Relaxed structures: SnGeSiO6

One point defect at a time was put into SnGeSiO6: O vacancy; O interstitial; Li interstitial. The perfect cell has 27 atoms. Its lattice was held, and the atoms relaxed.

SnGeSiO6 (P312), relaxed in PBEsol (VASP):
{"group": "P312", "cell": {"a": 4.785, "c": 4.402}, "sites": [["Ge", "1d", "1/3", "2/3", 0.5], ["O", "6l", 0.3658, 0.0142, 0.7269], ["Si", "1f", "2/3", "1/3", 0.5], ["Sn", "1a", 0, 0, 0]]}

A neutral O vacancy in SnGeSiO6 (P312), 27-atom cell, relaxed in r2SCAN (VASP):
26
Lattice="4.7688 0 4.4015 -2.3844 4.1299 4.4015 -2.3844 -4.1299 4.4015" pbc="T T T"
O -0.835 -1.576 3.206
O -0.943 1.495 3.176
Sn 0.289 0.032 4.176
O 0.853 -1.479 5.6
O -1.681 0.045 5.617
O 3.04 0.068 5.586
O -1.477 -2.74 5.669
O 0.892 1.501 5.656
O -1.611 2.638 5.654
Si 0.057 -2.637 6.49
Ge -2.394 -1.359 6.576
Ge 2.413 -1.372 6.627
Si -2.399 1.328 6.586
Si 2.361 1.394 6.613
Ge -0.045 2.749 6.652
O 1.43 -2.704 7.607
O -0.803 -1.568 7.599
O -3.072 0.037 7.617
O 1.702 0.058 7.596
O -0.93 1.418 7.634
O 1.545 2.646 7.641
Sn 0.004 -0.02 8.796
Sn 2.383 4.123 8.805
O 0.78 -1.494 10
O 0.881 1.42 10.008
O -1.765 0.069 10.074

A neutral O vacancy in SnGeSiO6 (P312), 27-atom cell, relaxed in PBEsol (VASP):
26
Lattice="4.7847 0 4.4016 -2.3924 4.1437 4.4016 -2.3924 -4.1437 4.4016" pbc="T T T"
O -0.847 -1.59 3.212
O -0.952 1.512 3.182
Sn 0.299 0.03 4.159
O 0.858 -1.49 5.599
O -1.688 0.05 5.62
O 3.044 0.068 5.577
O 0.905 1.504 5.648
O -1.484 -2.751 5.674
O -1.615 2.649 5.657
Si 0.054 -2.647 6.497
Ge -2.403 -1.36 6.577
Ge 2.418 -1.377 6.625
Si -2.411 1.334 6.59
Si 2.374 1.399 6.612
Ge -0.032 2.74 6.629
O 1.429 -2.712 7.616
O -0.81 -1.577 7.61
O -3.076 0.039 7.628
O 1.715 0.059 7.6
O -0.936 1.44 7.642
O 1.545 2.651 7.645
Sn 0.008 -0.017 8.793
Sn 2.389 4.138 8.803
O 0.785 -1.499 9.995
O 0.885 1.428 10.004
O -1.779 0.066 10.074

A neutral O interstitial in SnGeSiO6 (P312), 27-atom cell, relaxed in r2SCAN (VASP):
28
Lattice="4.7688 0 4.4015 -2.3844 4.1299 4.4015 -2.3844 -4.1299 4.4015" pbc="T T T"
O -0.761 -1.375 3.056
O 1.755 0.008 3.143
O -0.879 1.243 3.076
Sn 0.038 -0.04 4.372
O 0.823 -1.572 5.535
O 2.988 0.011 5.5
O 0.924 1.422 5.539
O -1.452 -2.782 5.568
O -1.736 0.01 5.637
O -1.554 2.59 5.564
Ge -2.322 -1.531 6.49
Ge 2.395 -1.424 6.55
Si -2.325 1.431 6.504
Ge 0.044 2.72 6.548
Si 0.051 -2.812 6.563
Si 2.399 1.318 6.557
O -0.722 -1.577 7.517
O 1.695 0.006 7.531
O -0.834 1.425 7.525
O 1.61 2.564 7.545
O 1.514 -2.724 7.555
O -3.096 0.682 7.81
O -3.004 -0.747 7.949
Sn 0.023 -0.047 8.738
Sn 2.296 4.062 8.79
O 0.932 1.427 9.943
O 0.828 -1.554 9.971
O -1.63 0.02 9.988

A neutral O interstitial in SnGeSiO6 (P312), 27-atom cell, relaxed in PBEsol (VASP):
28
Lattice="4.7847 0 4.4016 -2.3924 4.1437 4.4016 -2.3924 -4.1437 4.4016" pbc="T T T"
O -0.762 -1.384 3.058
O 1.765 0.009 3.147
O -0.882 1.251 3.081
Sn 0.039 -0.039 4.374
O 0.829 -1.583 5.529
O 2.991 0.01 5.495
O 0.932 1.431 5.533
O -1.455 -2.787 5.565
O -1.746 0.012 5.627
O -1.556 2.596 5.558
Ge -2.33 -1.531 6.486
Si -2.332 1.434 6.505
Ge 0.044 2.729 6.547
Si 0.049 -2.821 6.563
Ge 2.403 -1.431 6.551
Si 2.408 1.323 6.558
O -0.727 -1.581 7.521
O 1.706 0.005 7.536
O -0.839 1.432 7.527
O 1.516 -2.729 7.561
O 1.611 2.567 7.551
O -3.1 0.686 7.824
O -3.017 -0.752 7.953
Sn 0.023 -0.047 8.737
Sn 2.299 4.075 8.79
O 0.938 1.434 9.939
O 0.831 -1.565 9.965
O -1.638 0.02 9.985

A neutral Li interstitial in SnGeSiO6 (P312), 27-atom cell, relaxed in r2SCAN (VASP):
{"group": "R32", "cell": {"a": 8.26, "c": 13.204}, "sites": [["Ge", "9d", 0, 0.6666, 0], ["Li", "3b", 0, 0, 0.5], ["O", "18f", 0.091, 0.8838, 0.2556], ["O", "18f", 0.0912, 0.8856, 0.9255], ["O", "18f", 0.0949, 0.8916, 0.5934], ["Si", "3a", 0, 0, 0], ["Si", "6c", 0, 0, 0.3237], ["Sn", "9e", 0, 0.3413, 0.5]]}

A neutral Li interstitial in SnGeSiO6 (P312), 27-atom cell, relaxed in PBEsol (VASP):
{"group": "R32", "cell": {"a": 8.287, "c": 13.205}, "sites": [["Ge", "9e", 0, 0.6666, 0.5], ["Li", "3a", 0, 0, 0], ["O", "18f", 0.0903, 0.8831, 0.755], ["O", "18f", 0.0907, 0.8853, 0.4251], ["O", "18f", 0.0948, 0.8918, 0.0933], ["Si", "3b", 0, 0, 0.5], ["Si", "6c", 0, 0, 0.1765], ["Sn", "9d", 0, 0.3412, 0]]}
